Crystal record: Au2BiCl (R3m)

Au2BiCl was derived from Ag2PCl (R3m; itself made from AgSe by substitution) by replacing Ag by Au, then replacing P by Bi.

Method
PBEsol: plane-wave DFT (GPAW), gave the structure
r2SCAN: meta-GGA DFT (our DFT code), relaxed for itself
PBEsol+D4: plane-wave DFT (our DFT code), relaxed for itself

Computing times, on virtual CPUs of a shared Intel Xeon (Granite Rapids) server
Method | k-points | One run
PBEsol (GPAW) | 11×11×11 | not given
PBEsol+D4 (our DFT code) | 11×11×11 | 77 s on 1 CPU
r2SCAN (our DFT code) | 11×11×11 | 2.2 min on 1 CPU
One run is the wall time to compute the 4-atom cell from scratch, at fixed geometry with those k-points, plus any analysis of its bands, orbitals and charges, which differs between methods.

A machine-learned potential finds that this structure, once disturbed, distorts and gains at least 196 meV per atom. The density of states is a broadened average over interpolated bands, and can be 20% or more from the value at the Fermi level itself. The Fermi velocity is from interpolated bands, which at times puts it 10 to 20% too low.

Properties
Method | Formation energy (eV/atom) | Volume per atom (Å³) | Density of states at E_F (states/eV per atom) | Mean Fermi velocity (10⁵ m/s)
PBEsol | 0.120 | 26.22 | 0.31 | 5.6
r2SCAN | 0.051 | 27.62 | 0.26 | 6.4
PBEsol+D4 | 0.163 | 23.93 | 0.31 | 5.7

It has no band gap in PBEsol, and the states at the Fermi level are mainly Au d and Bi p. The machine-learned potential SevenNet-l3i5 has no result, as it relaxes the parent to another structure.

Stability
In PBEsol it is unstable against its elements.

Structure
The crystal is trigonal, R3m (No. 160, hexagonal axes), with a = 3.804 Å, c = 25.112 Å. Its sites are Bi 3a (0, 0, 0.1138); Cl 3a (0, 0, 0.6115); Au 3a (0, 0, 0.0098), 3a (0, 0, 0.5149).